Relaxed structures: GeSiN2O

One point defect at a time was put into strained GeSiN2O: Si vacancy; Ge vacancy; Kr interstitial. The perfect cell has 30 atoms. Its lattice was held, and the atoms relaxed.

GeSiN2O (Cm), under -2.25% of biaxial strain in the (100) plane (on the ordered crystal's own axes), relaxed in PBEsol (VASP):
{"group": "Cm", "cell": {"a": 10.19, "b": 2.916, "c": 4.672, "beta": 116.83}, "sites": [["Ge", "2a", 0.1744, 0.5, 0.9224], ["N", "2a", 0.2054, 0, 0.1688], ["N", "2a", 0.2978, 0.5, 0.7331], ["O", "2a", 0.4942, 0, 0.6031], ["Si", "2a", 0.3282, 0, 0.5732]]}

A neutral Si vacancy in GeSiN2O (Cm), under -2.25% of biaxial strain in the (100) plane (on the ordered crystal's own axes), 30-atom cell, spin-polarized, relaxed in PBEsol (VASP):
29
Lattice="4.3747 2.3765 -4.5447 4.3747 -2.3765 4.5447 0 -9.3442 -0.008" pbc="T T T"
Si 2.924 -3.435 -3.002
Si 5.825 -3.435 -3.002
N 4.375 -7.386 -2.824
N 4.375 -2.588 -2.556
N 2.915 -4.86 -2.009
N 5.834 -4.86 -2.009
Ge 4.375 -5.889 -1.758
N 2.912 -0.195 -1.841
N 5.838 -0.195 -1.841
Ge 4.375 -1.14 -1.343
O 4.375 -6.452 -0.077
O 1.399 -6.364 0.011
O 7.35 -6.364 0.01
O 1.577 -1.964 0.024
O 7.173 -1.964 0.024
O 4.375 -1.473 0.404
Si 4.375 -5.85 1.441
Si 1.467 -1.331 1.523
Si 7.282 -1.331 1.522
N 2.933 -4.957 1.783
N 5.816 -4.957 1.783
N 2.876 -9.764 1.914
N 5.873 -9.764 1.914
N 4.375 -7.218 2.504
Ge 2.934 -8.208 2.881
Ge 5.816 -8.208 2.881
Ge 2.955 -3.542 2.968
Ge 5.795 -3.542 2.968
N 4.375 -2.447 3.127

A neutral Ge vacancy in GeSiN2O (Cm), under -2.25% of biaxial strain in the (100) plane (on the ordered crystal's own axes), 30-atom cell, spin-polarized, relaxed in PBEsol (VASP):
29
Lattice="4.3747 2.3765 -4.5447 4.3747 -2.3765 4.5447 0 -9.3442 -0.008" pbc="T T T"
Si 5.851 -3.546 -2.991
Si 5.832 1.218 -3.01
Si 2.916 -3.571 -2.923
N 4.382 -7.257 -2.735
N 4.38 -2.656 -2.663
N 2.916 -0.133 -1.966
N 5.842 -0.136 -1.944
N 2.916 -4.899 -1.779
N 5.856 -4.736 -1.749
Ge 4.479 -5.868 -1.55
Ge 4.375 -1.124 -1.646
O 7.291 -1.751 -0.006
O 1.481 -1.729 0.008
O 4.352 -1.728 0.008
O 1.457 -6.576 0.065
O 4.376 -6.576 0.065
O 7.291 -6.851 0.292
Si 4.376 -1.159 1.535
Si 7.291 -1.141 1.508
Si 4.357 -5.922 1.554
N 2.916 -4.968 1.743
N 2.916 -9.616 1.811
N 5.826 -9.633 1.81
N 5.827 -5.032 1.882
N 4.366 -2.513 2.6
N 4.352 -7.112 2.796
Ge 2.916 -3.538 2.875
Ge 5.833 -3.501 2.899
Ge 5.728 -8.244 2.994

A neutral Kr interstitial in GeSiN2O (Cm), under -2.25% of biaxial strain in the (100) plane (on the ordered crystal's own axes), 30-atom cell, relaxed in PBEsol (VASP):
31
Lattice="4.3747 2.3765 -4.5447 4.3747 -2.3765 4.5447 0 -9.3442 -0.008" pbc="T T T"
Si 5.779 1.278 -3.01
Si 5.789 -3.484 -2.89
Si 2.869 1.264 -2.934
N 4.315 -2.606 -2.698
N 4.335 -7.272 -2.599
N 2.869 -4.98 -2.168
N 5.818 -0.122 -2.013
N 2.869 -0.116 -1.911
N 5.756 -4.814 -1.81
Ge 4.345 -1.075 -1.691
Ge 4.315 -5.823 -1.542
Ge 7.244 -1.095 -1.54
O 7.244 -6.478 -0.012
Kr 2.869 -3.493 -0.006
O 1.192 -1.499 -0.012
O 4.547 -1.499 -0.012
O 1.489 -6.418 0.121
O 4.25 -6.418 0.121
O 7.244 -1.676 0.099
Si 7.244 -5.881 1.5
Si 4.334 -1.099 1.535
Si 4.325 -5.86 1.654
N 2.869 -9.579 1.78
N 5.799 -4.983 1.846
N 5.779 -9.648 1.946
N 2.869 -5.082 2.135
N 4.296 -2.499 2.532
N 4.357 -7.191 2.734
Ge 2.869 -8.161 2.932
Ge 5.768 -3.452 2.853
Ge 5.799 -8.2 3.003
